Relaxed structures: CrO3

In CrO3, one O atom in 24 (site 2 of 3) was replaced by N, Cl or As. All runs used one cell of 32 atoms, in which the atoms and the lattice relaxed.

N substituting for O (site 2 of 3) in CrO3 (Ama2), 1 in 24, spin-polarized, relaxed in PBE+D3(BJ) (VASP):
32
Lattice="-5.7668 0.0353 4.743 -5.7668 -0.0353 -4.743 0 -8.4582 -0.065" pbc="T T T"
O -5.742 -8.378 -4.231
Cr -7.208 -5.101 -2.439
Cr -4.31 -3.426 -2.434
O -2.879 -4.292 -1.889
O -8.648 -4.25 -1.902
O -5.769 -4.25 -1.902
O -7.208 -6.562 -1.823
O -4.288 -1.964 -1.822
O -4.285 -7.503 -1.682
O -7.208 -1.064 -1.634
Cr -10.065 -7.582 -0.103
Cr -4.352 -7.582 -0.103
Cr -7.208 -0.886 -0.058
Cr -1.442 -0.744 0.072
O -2.908 -8.343 0.512
O -9.986 -6.104 0.472
O -4.431 -6.104 0.472
O -1.442 -2.301 0.472
O -8.638 -0.025 0.464
O -5.779 -0.025 0.464
O -7.208 -2.324 0.616
O -7.208 -5.219 0.738
O -1.442 -5.189 0.727
O -10.075 -3.266 0.734
O -4.342 -3.266 0.734
Cr -7.208 -5.108 2.313
Cr -4.34 -3.391 2.309
O -7.208 -6.574 2.928
O -5.771 -4.257 2.854
O -4.362 -1.928 2.921
O -4.365 -7.468 3.061
N -7.208 -0.818 3.202

Cl substituting for O (site 2 of 3) in CrO3 (Ama2), 1 in 24, spin-polarized, relaxed in PBE+D3(BJ) (VASP):
32
Lattice="-5.7872 -0.157 4.7287 -5.7872 0.157 -4.7287 0 -8.7955 0.2817" pbc="T T T"
O -5.688 0.071 -3.941
Cr -7.234 -5.232 -2.285
Cr -4.371 -3.482 -2.27
O -7.234 -0.628 -1.942
O -8.679 -4.386 -1.763
O -5.789 -4.386 -1.763
O -2.893 -4.24 -1.698
O -4.478 -2.018 -1.666
O -7.234 -6.682 -1.644
O -4.048 -7.855 -1.214
Cr -7.234 -0.762 -0.34
O -7.234 -2.289 0.073
Cr -10.175 -7.984 0.343
Cr -4.293 -7.984 0.343
O -8.631 -8.802 0.632
O -5.836 -8.802 0.632
Cr -1.447 -0.963 0.597
O -7.234 -5.097 0.826
O -1.447 -2.516 0.827
O -2.992 -0.086 0.788
O -1.447 -5.529 0.867
O -10.115 -3.526 0.882
O -4.353 -3.526 0.882
O -10.126 -6.525 0.972
O -4.342 -6.525 0.972
Cr -7.234 -5.187 2.404
Cr -4.31 -3.639 2.458
O -7.234 -6.713 2.82
O -5.788 -4.397 3.03
O -4.203 -2.175 3.062
Cl -7.234 -1.02 3.179
O -4.633 -8.012 3.515
